Orthorhombic Ni3Zn3GaSb from first principles

The starting structure is that of Cu3Sn (P6_3/mmc), with Sn replaced by equal parts of Ga and Sb and Cu replaced by equal parts of Ni and Zn in one ordered arrangement.

PBEsol: plane-wave DFT (Quantum ESPRESSO), gave the structure
SevenNet-l3i5: machine-learned potential, relaxed for itself

Computing times, on virtual CPUs of a shared server
Method | k-points | One run
PBEsol (Quantum ESPRESSO) | 9×8×8 | 4.7 min on 8 CPUs
LAK (VASP) | 9×8×8 | not given
SevenNet-l3i5 | n/a | under 1 s on 1 CPU
One run is the wall time to compute the 8-atom cell from scratch, at fixed geometry with those k-points, plus any analysis of its bands, orbitals and charges, which differs between methods.

The density of states is a broadened average over interpolated bands, and can be 20% or more from the value at the Fermi level itself. The properties listed below are for a state with no moment on Ni.

data_Ni3Zn3GaSb
_symmetry_space_group_name_H-M 'Amm2'
_symmetry_Int_Tables_number 38
_cell_length_a 4.225
_cell_length_b 5.411
_cell_length_c 9.409
_cell_angle_alpha 90
_cell_angle_beta 90
_cell_angle_gamma 90
loop_
_atom_site_label
_atom_site_fract_x
_atom_site_fract_y
_atom_site_fract_z
Ni1 0.5 0.2467 0.4221
Ni2 0 0 0.8311
Zn1 0 0.249 0.0792
Zn2 0.5 0 0.1369
Ga1 0.5 0 0.6938
Sb1 0 0 0.3356

Formation energy (eV/atom): PBEsol gives −0.068, SevenNet-l3i5 gives −0.112
Volume per atom (Å³): PBEsol gives 13.44, SevenNet-l3i5 gives 14.10
Bulk modulus (GPa): SevenNet-l3i5 gives 123
Density of states at E_F (states/eV per atom): PBEsol gives 0.41

It has no band gap in PBEsol.

At 0 K, SevenNet-l3i5 finds it unstable, with imaginary vibration in a supercell of 64 atoms (down to 38i cm⁻¹).